Crystal record: YBiI6 (R3)

The starting structure is that of BiI3 (R-3), with 1/2 of the Bi replaced by Y in one ordered arrangement.

Structure relaxed by PBE+D3(BJ) in the program VASP. Also run on that structure: the hybrid HSE06@PBE (GPAW), GLLB-SC (GPAW) and LDA (GPAW).

Computing times, on virtual CPUs of a shared server
Method | k-points | One run
PBE+D3(BJ) (VASP) | 5×5×5 | not given
LDA (GPAW) | 5×5×5 | 3.7 min on 2 CPUs
GLLB-SC (GPAW) | 5×5×5 | 2.1 min on 2 CPUs
HSE06@PBE (GPAW) | 3×3×3 | 2.4 min on 4 CPUs
One run is the wall time to compute the 8-atom cell from scratch, at fixed geometry with those k-points, plus any analysis of its bands, orbitals and charges, which differs between methods.

Spin-orbit coupling is left out of the properties listed below, though the crystal holds Bi and I. The formation energy's elemental references include the I2 molecule.

Trigonal, R3 (No. 146, hexagonal axes), with a = 7.495 Å, c = 20.600 Å
Y 3a (0, 0, 0.6664)
I 9b (0.0049, 0.3397, 0.2474), 9b (0.3392, 0.3307, 0.0859)
Bi 3a (0, 0, 0.3336)

Y has 6 I at 3.02 Å; Bi has 6 I at 3.09 Å.

At 0 K, local-orbital LDA in the program CP2K finds no imaginary vibration at the zone centre.

Property | Method and value
Band gap (eV) | PBE+D3(BJ) gives 2.80, HSE06@PBE gives 3.67, GLLB-SC gives 4.51, LDA gives 2.67
Formation energy (eV/atom) | PBE+D3(BJ) gives −1.270
Volume per atom (Å³) | PBE+D3(BJ) gives 41.76
Harmonic-mean electron mass (m_e) | GLLB-SC gives 1.876, LDA gives 1.961
Harmonic-mean hole mass (m_e) | PBE+D3(BJ) gives 1.48, GLLB-SC gives 2.50, LDA gives 1.41

In PBE+D3(BJ) the gap is indirect; the valence edge is mainly I p; the conduction edge is mainly Bi p and I p. In GPAW, PBE+D3(BJ) gives a harmonic-mean hole mass of 1.61 m_e.